Orthorhombic FePtPd3Cu3 from first principles

This crystal was modelled from FePtPd3Ni3 (Pmm2; itself made from Ni3Fe by substitution) by replacing Ni by Cu.

We optimised the atoms and lattice with plane-wave r2SCAN in VASP, keeping the symmetry. We then ran GAM (VASP) on the result. For comparison we relaxed it with PBEsol (Quantum ESPRESSO) and the machine-learned potential SevenNet-0.

Computing times, on virtual CPUs of a shared Intel Xeon server
Method | k-points | One run
r2SCAN (VASP) | 10×10×5 | not given
r2SCAN (GPAW) | 10×10×5 | 17 min on 8 CPUs
PBEsol (Quantum ESPRESSO) | 10×10×5 | not given
GAM (VASP) | 10×10×5 | not given
SevenNet-0 | n/a | under 1 s on 1 CPU
PBEsol+DMFT (w2dynamics) | 10×10×6 | not given
One run is the wall time to compute the 8-atom cell from scratch, at fixed geometry with those k-points, plus any analysis of its bands, orbitals and charges, which differs between methods. DMFT's k-points and times are for primitive cells, which can have fewer atoms, and one run covers its bands and all the iterations of its loop.

GAM is a nonseparable gradient functional of the Minnesota family, made for molecules, including those with transition metals. The density of states is a broadened average over interpolated bands, and can be 20% or more from the value at the Fermi level itself. The spins were started parallel, and another order may lie lower.

Property | r2SCAN | PBEsol | SevenNet-0 | GAM
Formation energy (eV/atom) | −0.100 | −0.059 | −0.076 | n/a
Spin moment per atom (μB) | 0.53 | 0.51 | n/a | 0.52
Volume per atom (Å³) | 13.55 | 13.21 | 13.80 | n/a
Bulk modulus (GPa) | n/a | n/a | 155 | n/a
Density of states at E_F (states/eV per atom) | 0.44 | 0.58 | n/a | 0.53

It has no band gap in r2SCAN. Dynamical mean-field theory (PBEsol+DMFT in w2dynamics; U = 6.6 eV and J = 0.82 eV on Fe d; U = 5.1 eV and J = 0.7 eV on Pd d) describes the paramagnet at 600 K. Such results depend on U and J. The paramagnet is a metal whose carriers scatter strongly off the large moments of Fe, so no mass enhancement is given. It has unscreened d moments of up to 2.9 μB.

At 0 K, SevenNet-0 finds no imaginary vibration in a supercell of 32 atoms.

The crystal is orthorhombic (Pmm2). Its primitive cell in JSON:
{"lattice_angstrom": [[3.8083, 0.0, 0.0], [0.0, 3.8519, 0.0], [0.0, 0.0, 7.3902]], "species": ["Fe", "Cu", "Cu", "Cu", "Pd", "Pd", "Pd", "Pt"], "fractional": [[0.0, 0.0, 0.9999], [0.5, 0.5, 0.0042], [0.5, 0.0, 0.2455], [0.5, 0.5, 0.4964], [0.0, 0.5, 0.2335], [0.0, 0.5, 0.7629], [0.5, 0.0, 0.765], [0.0, 0.0, 0.4925]]}